Computed properties of Bi3SbS4Br4 (Pm)

Bi3SbS4Br4 was modelled from SbSBr (Pnma) by replacing 75% of the Sb by Bi in an ordered pattern.

Method
GPAW relaxed the cell in PBE+D3(BJ), with GPAW's PBE PAW data sets, plane waves to 550 eV, Gaussian smearing of 0.02 eV, D3(BJ) dispersion. That geometry also served for r2SCAN+D3(BJ) (VASP). A copy was also relaxed with the machine-learned potential PET-OMat-S+D3(BJ).

Computing times, on virtual CPUs of a shared server
Method | k-points | One run
PBE+D3(BJ) (GPAW) | 3×6×3 | 4.9 min on 6 CPUs
r2SCAN+D3(BJ) (VASP) | 3×6×3 | not given
PET-OMat-S+D3(BJ) | n/a | under 1 s on 1 CPU
One run is the wall time to compute the 12-atom cell from scratch, at fixed geometry with those k-points, plus any analysis of its bands, orbitals and charges, which differs between methods.

Spin-orbit coupling is left out of the properties listed below, though the crystal holds Bi. The formation energy's elemental references include the Br2 molecule and the S8 molecule.

Structure
The crystal is monoclinic (Pm). Its primitive cell in POSCAR format:
Bi3SbS4Br4
1.0
0.0014 8.1586 0
0 0 -4.0178
-9.7491 -0.0016 0
S Br Bi Sb
4 4 3 1
Direct
0.837 0.75 0.0494
0.1656 0.25 0.946
0.3292 0.75 0.4446
0.6661 0.25 0.553
0.5073 0.75 0.8255
0.486 0.25 0.1658
0.011 0.75 0.6772
0.9881 0.25 0.326
0.145 0.75 0.1361
0.636 0.75 0.3679
0.3576 0.25 0.6345
0.8712 0.25 0.874

Properties
Property | Method and value
Band gap (eV) | PBE+D3(BJ) gives 1.74, r2SCAN+D3(BJ) gives 2.05
Formation energy (eV/atom) | PBE+D3(BJ) gives −0.718, PET-OMat-S+D3(BJ) gives −0.726
Volume per atom (Å³) | PBE+D3(BJ) gives 26.63, PET-OMat-S+D3(BJ) gives 26.69
Bulk modulus (GPa) | PET-OMat-S+D3(BJ) gives 24

In PBE+D3(BJ) the gap is indirect; the valence edge is mainly S p; the conduction edge is mainly Bi p and Sb p.

Stability
At 0 K, PET-OMat-S+D3(BJ) finds no imaginary vibration in a supercell of 24 atoms.